Computed properties of Sc3RhCu2Al3 (P-62m)

Sc3RhCu2Al3 was built from Zr3RhCu2Al3 (P-62m) by replacing Zr by Sc.

How was it computed?
Structure relaxed by r2SCAN in the program VASP. Also run on that structure: vdW-DF3-opt1 (Quantum ESPRESSO), WC (GPAW) and all-electron PBEsol (FLEUR).

Computing times, on virtual CPUs of a shared Intel Xeon server
Method | k-points | One run
r2SCAN (VASP) | 5×5×7 | not given
vdW-DF3-opt1 (Quantum ESPRESSO) | 5×5×7 | 3.7 min on 2 CPUs
WC (GPAW) | 5×5×7 | not given
PBEsol (FLEUR) | 5×5×7 | not given
r2SCAN+rVV10 (VASP) | 5×5×7 | not given
One run is the wall time to compute the 9-atom cell from scratch, at fixed geometry with those k-points, plus any analysis of its bands, orbitals and charges, which differs between methods.

vdW-DF3-opt1 is a nonlocal van der Waals functional of the third generation, whose exchange and kernel were fitted together to molecular dimers. The density of states is a broadened average over interpolated bands, and can be 20% or more from the value at the Fermi level itself.

What does the calculation predict?
Formation energy (eV/atom): r2SCAN gives −0.635
Volume per atom (Å³): r2SCAN gives 16.82
Density of states within 0.4 eV of E_F (states/eV per atom): r2SCAN gives 0.67, vdW-DF3-opt1 gives 0.73, WC gives 0.73, PBEsol gives 0.73

It has no band gap in r2SCAN. The machine-learned potential MACE-MPA-0 has no result, as it relaxes the crystal to another structure.

Where are the atoms?
Hexagonal, P-62m (No. 189), with a = 6.954 Å, c = 3.615 Å
Al 3g (0, 0.2545, 1/2)
Cu 2d (1/3, 2/3, 1/2)
Sc 3f (0, 0.5889, 0)
Rh 1a (0, 0, 0)